Relaxed structures: CdBr2

In CdBr2, a fraction x of the Br atoms was replaced by I. Every composition used one cell of 12 atoms with 8 of these sites, and the atoms and the lattice relaxed.

CdBr2 (C2/m), relaxed in HSE06+D3 (VASP):
{"group": "C2/m", "cell": {"a": 6.964, "b": 4.021, "c": 13.063, "beta": 100.28}, "sites": [["Br", "4i", 0.1263, 0, 0.3794], ["Br", "4i", 0.2071, 0.5, 0.1207], ["Cd", "2a", 0, 0, 0], ["Cd", "2d", 0, 0.5, 0.5]]}

CdBr2 (C2/m), relaxed in rVV10 (our DFT code) (doubtful: it relaxed to a cell whose proportions differ from the given one's by over 8%):
{"group": "C2/m", "cell": {"a": 7.013, "b": 4.05, "c": 12.661, "beta": 100.64}, "sites": [["Br", "4i", 0.124, 0, 0.372], ["Br", "4i", 0.2094, 0.5, 0.1281], ["Cd", "2a", 0, 0, 0], ["Cd", "2d", 0, 0.5, 0.5]]}

CdBr2 (started in C2/m), relaxed in r2SCAN+D3(BJ) (our DFT code):
{"group": "R-3m", "cell": {"a": 3.989, "c": 37.835}, "sites": [["Br", "6c", 0, 0, 0.1253], ["Br", "6c", 0, 0, 0.292], ["Cd", "3a", 0, 0, 0], ["Cd", "3b", 0, 0, 0.5]]}

Cd4IBr7 (Pm), relaxed in rVV10 (our DFT code) (doubtful: it relaxed to a cell whose proportions differ from the given one's by over 8%):
{"group": "Pm", "cell": {"a": 7.062, "b": 4.091, "c": 12.861, "beta": 100.52}, "sites": [["Br", "1a", 0.1244, 0, 0.367], ["Br", "1a", 0.2949, 0, 0.8789], ["Br", "1a", 0.71, 0, 0.1291], ["Br", "1b", 0.2088, 0.5, 0.1284], ["Br", "1b", 0.3722, 0.5, 0.6197], ["Br", "1b", 0.6213, 0.5, 0.3675], ["Br", "1b", 0.7917, 0.5, 0.8798], ["Cd", "1a", 0.0016, 0, 0.0039], ["Cd", "1a", 0.4965, 0, 0.4941], ["Cd", "1b", 0.5013, 0.5, 0.005], ["Cd", "1b", 0.9986, 0.5, 0.491], ["I", "1a", 0.8787, 0, 0.6355]]}

Cd4IBr7 (Pm), relaxed in r2SCAN+D3(BJ) (our DFT code):
{"group": "Pm", "cell": {"a": 6.959, "b": 4.032, "c": 13.033, "beta": 100.21}, "sites": [["Br", "1a", 0.1248, 0, 0.3711], ["Br", "1a", 0.296, 0, 0.8833], ["Br", "1a", 0.7086, 0, 0.125], ["Br", "1b", 0.2078, 0.5, 0.1246], ["Br", "1b", 0.3707, 0.5, 0.6146], ["Br", "1b", 0.6232, 0.5, 0.3715], ["Br", "1b", 0.7938, 0.5, 0.8839], ["Cd", "1a", 0.0018, 0, 0.0042], ["Cd", "1a", 0.4963, 0, 0.4934], ["Cd", "1b", 0.5015, 0.5, 0.0049], ["Cd", "1b", 0.9985, 0.5, 0.4916], ["I", "1a", 0.877, 0, 0.6321]]}

Cd4I5Br3 (Pm), relaxed in rVV10 (our DFT code) (doubtful: it relaxed to a cell whose proportions differ from the given one's by over 8%):
{"group": "Pm", "cell": {"a": 7.265, "b": 4.238, "c": 13.437, "beta": 98.98}, "sites": [["Br", "1a", 0.1247, 0, 0.3841], ["Br", "1a", 0.3082, 0, 0.8787], ["Br", "1a", 0.8607, 0, 0.6175], ["Cd", "1a", 0.0102, 0, 0.9941], ["Cd", "1a", 0.4906, 0, 0.5048], ["Cd", "1b", 0.5072, 0.5, 0.9951], ["Cd", "1b", 0.991, 0.5, 0.5002], ["I", "1a", 0.7155, 0, 0.1287], ["I", "1b", 0.2125, 0.5, 0.1297], ["I", "1b", 0.3579, 0.5, 0.6362], ["I", "1b", 0.6187, 0.5, 0.3709], ["I", "1b", 0.8027, 0.5, 0.8601]]}

Cd4I5Br3 (Pm), relaxed in r2SCAN+D3(BJ) (our DFT code):
{"group": "Pm", "cell": {"a": 7.168, "b": 4.178, "c": 13.653, "beta": 98.54}, "sites": [["Br", "1a", 0.127, 0, 0.3898], ["Br", "1a", 0.3096, 0, 0.8831], ["Br", "1a", 0.8578, 0, 0.613], ["Cd", "1a", 0.0099, 0, 0.9944], ["Cd", "1a", 0.491, 0, 0.5039], ["Cd", "1b", 0.5063, 0.5, 0.9946], ["Cd", "1b", 0.9916, 0.5, 0.5011], ["I", "1a", 0.7123, 0, 0.1239], ["I", "1b", 0.2106, 0.5, 0.1252], ["I", "1b", 0.3581, 0.5, 0.6322], ["I", "1b", 0.6212, 0.5, 0.3743], ["I", "1b", 0.8045, 0.5, 0.8645]]}

Cd2I3Br (Pm), relaxed in rVV10 (our DFT code) (doubtful: it relaxed to a cell whose proportions differ from the given one's by over 8%):
{"group": "Pm", "cell": {"a": 7.342, "b": 4.261, "c": 13.633, "beta": 100.33}, "sites": [["Br", "1a", 0.8745, 0, 0.6183], ["Br", "1b", 0.2068, 0.5, 0.1189], ["Cd", "1a", 0.0026, 0, 0.0047], ["Cd", "1a", 0.5046, 0, 0.5043], ["Cd", "1b", 0.4977, 0.5, 0.0005], ["Cd", "1b", 0.9997, 0.5, 0.5021], ["I", "1a", 0.1269, 0, 0.3705], ["I", "1a", 0.2859, 0, 0.8712], ["I", "1a", 0.7096, 0, 0.1325], ["I", "1b", 0.3759, 0.5, 0.6341], ["I", "1b", 0.6234, 0.5, 0.3724], ["I", "1b", 0.7925, 0.5, 0.8704]]}

Cd2I3Br (Pm), relaxed in r2SCAN+D3(BJ) (our DFT code):
{"group": "Pm", "cell": {"a": 7.243, "b": 4.203, "c": 13.854, "beta": 99.97}, "sites": [["Br", "1a", 0.8723, 0, 0.6133], ["Br", "1b", 0.2044, 0.5, 0.1137], ["Cd", "1a", 0.0025, 0, 0.004], ["Cd", "1a", 0.5043, 0, 0.5038], ["Cd", "1b", 0.4977, 0.5, 0.0015], ["Cd", "1b", 0.9997, 0.5, 0.5025], ["I", "1a", 0.1278, 0, 0.3753], ["I", "1a", 0.2892, 0, 0.8756], ["I", "1a", 0.7087, 0, 0.1289], ["I", "1b", 0.3751, 0.5, 0.6299], ["I", "1b", 0.6254, 0.5, 0.3763], ["I", "1b", 0.793, 0.5, 0.8753]]}

CdI2 (C2/m), relaxed in HSE06+D3 (VASP):
{"group": "C2/m", "cell": {"a": 7.406, "b": 4.275, "c": 14.331, "beta": 99.97}, "sites": [["Cd", "2a", 0, 0, 0], ["Cd", "2d", 0, 0.5, 0.5], ["I", "4i", 0.1262, 0, 0.3791], ["I", "4i", 0.2071, 0.5, 0.1209]]}

CdI2 (C2/m), relaxed in rVV10 (our DFT code) (doubtful: it relaxed to a cell whose proportions differ from the given one's by over 8%):
{"group": "C2/m", "cell": {"a": 7.466, "b": 4.313, "c": 13.851, "beta": 100.34}, "sites": [["Cd", "2a", 0, 0, 0], ["Cd", "2d", 0, 0.5, 0.5], ["I", "4i", 0.1239, 0, 0.3716], ["I", "4i", 0.2095, 0.5, 0.1285]]}

CdI2 (C2/m), relaxed in r2SCAN+D3(BJ) (our DFT code):
{"group": "C2/m", "cell": {"a": 7.369, "b": 4.256, "c": 14.068, "beta": 100.06}, "sites": [["Cd", "2a", 0, 0, 0], ["Cd", "2d", 0, 0.5, 0.5], ["I", "4i", 0.1253, 0, 0.3759], ["I", "4i", 0.2081, 0.5, 0.124]]}
